Relaxed structures: VCrFeSi

One point defect at a time was put into VCrFeSi: Si-on-Cr antisite; V-on-Fe antisite. The perfect cell has 32 atoms. Its lattice was held, and the atoms relaxed.

VCrFeSi (F-43m), spin-polarized, relaxed in PBEsol (VASP):
{"group": "F-43m", "cell": {"a": 5.631}, "sites": [["Cr", "4d", 0.25, 0.25, 0.75], ["Fe", "4c", 0.25, 0.25, 0.25], ["Si", "4b", 0, 0, 0.5], ["V", "4a", 0, 0, 0]]}

A neutral Si-on-Cr antisite in VCrFeSi (F-43m), 32-atom cell, spin-polarized, relaxed in PBEsol (VASP):
{"group": "F-43m", "cell": {"a": 11.263}, "sites": [["Cr", "4c", 0.25, 0.25, 0.25], ["Cr", "24f", 0, 0, 0.2499], ["Fe", "4a", 0, 0, 0], ["Fe", "4b", 0, 0, 0.5], ["Fe", "24g", 0.0051, 0.25, 0.75], ["Si", "4d", 0.25, 0.25, 0.75], ["Si", "16e", 0.1209, 0.1209, 0.8791], ["Si", "16e", 0.1256, 0.1256, 0.3744], ["V", "16e", 0.1234, 0.1234, 0.6234], ["V", "16e", 0.1263, 0.1263, 0.1263]]}

A neutral Si-on-Cr antisite in VCrFeSi (F-43m), 32-atom cell, spin-polarized, relaxed in r2SCAN (VASP) (doubtful):
{"group": "F-43m", "cell": {"a": 11.332}, "sites": [["Cr", "4c", 0.25, 0.25, 0.25], ["Cr", "24f", 0, 0, 0.2498], ["Fe", "4a", 0, 0, 0], ["Fe", "4b", 0, 0, 0.5], ["Fe", "24g", 0.005, 0.25, 0.75], ["Si", "4d", 0.25, 0.25, 0.75], ["Si", "16e", 0.1211, 0.1211, 0.8789], ["Si", "16e", 0.1258, 0.1258, 0.3742], ["V", "16e", 0.1237, 0.1237, 0.6237], ["V", "16e", 0.1264, 0.1264, 0.1264]]}

A neutral V-on-Fe antisite in VCrFeSi (F-43m), 32-atom cell, spin-polarized, relaxed in PBEsol (VASP):
{"group": "F-43m", "cell": {"a": 11.263}, "sites": [["Cr", "4c", 0.25, 0.25, 0.25], ["Cr", "4d", 0.25, 0.25, 0.75], ["Cr", "24f", 0, 0, 0.2486], ["Fe", "4b", 0, 0, 0.5], ["Fe", "24g", 0.0004, 0.25, 0.25], ["Si", "16e", 0.1244, 0.1244, 0.3756], ["Si", "16e", 0.127, 0.127, 0.873], ["V", "4a", 0, 0, 0], ["V", "16e", 0.1253, 0.1253, 0.6253], ["V", "16e", 0.1267, 0.1267, 0.1267]]}

A neutral V-on-Fe antisite in VCrFeSi (F-43m), 32-atom cell, spin-polarized, relaxed in r2SCAN (VASP) (doubtful):
{"group": "F-43m", "cell": {"a": 11.332}, "sites": [["Cr", "4c", 0.25, 0.25, 0.25], ["Cr", "4d", 0.25, 0.25, 0.75], ["Cr", "24f", 0, 0, 0.2519], ["Fe", "4b", 0, 0, 0.5], ["Fe", "24g", 0.0006, 0.25, 0.25], ["Si", "16e", 0.1245, 0.1245, 0.3755], ["Si", "16e", 0.1261, 0.1261, 0.8739], ["V", "4a", 0, 0, 0], ["V", "16e", 0.1249, 0.1249, 0.1249], ["V", "16e", 0.1253, 0.1253, 0.6253]]}
